Tetragonal NbCo4Ge6 from first principles

This crystal was derived from HfCo4Ge6 (I-42m) by replacing Hf by Nb.

Structure relaxed by r2SCAN in the program VASP. Relaxed separately: PBEsol (GPAW) and the machine-learned potential PET-OMat-S.

Computing times, on virtual CPUs of a shared Intel Xeon server
Method | k-points | One run
r2SCAN (VASP) | 7×7×7 | not given
r2SCAN (GPAW) | 7×7×7 | 3.4 min on 8 CPUs
PBEsol (GPAW) | 7×7×7 | 2.2 min on 4 CPUs
PET-OMat-S | n/a | under 1 s on 1 CPU
One run is the wall time to compute the 11-atom cell from scratch, at fixed geometry with those k-points, plus any analysis of its bands, orbitals and charges, which differs between methods.

The properties listed below are for a state with no moment on Co. The density of states is a broadened average over interpolated bands, and can be 20% or more from the value at the Fermi level itself. A review of the runs doubts the density of states, as the average over energy may be far from the value at the Fermi level itself, and can even change the other way.

The crystal is tetragonal (I-42m). Its primitive cell in extended XYZ format, in Å:
11
Lattice="0 4.2428 -4.3263 0 4.2428 4.3263 4.3263 -4.2428 0" pbc="T T T"
Co 1.642 3.62 0
Co 0 4.866 1.642
Co 2.685 -0.623 0
Co 0 4.866 -1.642
Ge 2.163 0 -2.163
Ge 2.163 0 2.163
Ge 1.335 6.033 0
Ge 0 2.452 1.335
Ge 2.992 1.791 0
Ge 0 2.452 -1.335
Nb 0 0 0

Property | r2SCAN | PBEsol | PET-OMat-S
Formation energy (eV/atom) | −0.053 | −0.227 | −0.147
Volume per atom (Å³) | 14.44 | 14.31 | 14.86
Bulk modulus (GPa) | n/a | n/a | 140
Density of states within 0.4 eV of E_F (states/eV per atom) | 0.55 | 0.63 | n/a

It has no band gap in r2SCAN, and the states at the Fermi level are mainly Co d.

At 0 K, PET-OMat-S finds no imaginary vibration at the zone centre.